Crystal record: Ba4NaAgLi2Te4F4 (I-42m)

This crystal was derived from Ba2AgCuTe2F2 (P-4m2) by replacing Cu by Li, then replacing 50% of the Ag by Na in an ordered pattern.

How was it computed?
The geometry is from HSE06 (VASP, 520 eV cutoff) under symmetry constraints. Values from r2SCAN (VASP) and the machine-learned potential PET-MAD-S 1.6 follow a separate relaxation.

Computing times, on virtual CPUs of a shared Intel Xeon server
Method | k-points | One run
HSE06 (VASP) | 3×3×3 | 22 min on 16 CPUs
r2SCAN (VASP) | 4×4×4 | 4.3 min on 16 CPUs
mBJ (VASP) | 4×4×4 | 10 min on 2 CPUs
M05 (VASP) | 3×3×3 | 22 min on 16 CPUs
PET-MAD-S 1.6 | n/a | under 1 s on 1 CPU
One run is the wall time to compute the 16-atom cell from scratch, at fixed geometry with those k-points, plus any analysis of its bands, orbitals and charges, which differs between methods. Semilocal runs correct the energies, forces and stresses of HSE06 (VASP) for a coarse k-mesh, and a single run's time leaves them out.

Spin-orbit coupling is left out of the properties listed below, though the crystal holds Te. The HSE06 k-mesh is coarse, which can put its gap about 0.05 eV off.

Where are the atoms?
The crystal is tetragonal, I-42m (No. 121), with a = 6.424 Å, c = 19.892 Å. Its sites are F 4d (0, 1/2, 1/4), 4e (0, 0, 0.2486); Li 4c (0, 1/2, 0); Na 2a (0, 0, 0); Ag 2b (0, 0, 1/2); Te 8i (0.245, 0.245, 0.4094); Ba 8i (0.252, 0.252, 0.1788).

What does the calculation predict?
Band gap (eV): HSE06 gives 3.33, r2SCAN gives 2.98
Formation energy (eV/atom): HSE06 gives −2.392, r2SCAN gives −2.483, PET-MAD-S 1.6 gives −2.504
Volume per atom (Å³): HSE06 gives 25.65, r2SCAN gives 25.58, PET-MAD-S 1.6 gives 25.57
Bulk modulus (GPa): PET-MAD-S 1.6 gives 38

In HSE06 the gap is direct in this ordered cell; the valence edge is mainly Te p. M05 typically makes a semiconductor's gap 0.8 eV too wide. The hybrid M05 in the program VASP disagrees on the band gap, giving 4.39 eV.

What is known of its stability?
At 0 K, PET-MAD-S 1.6 finds no imaginary vibration in a supercell of 64 atoms.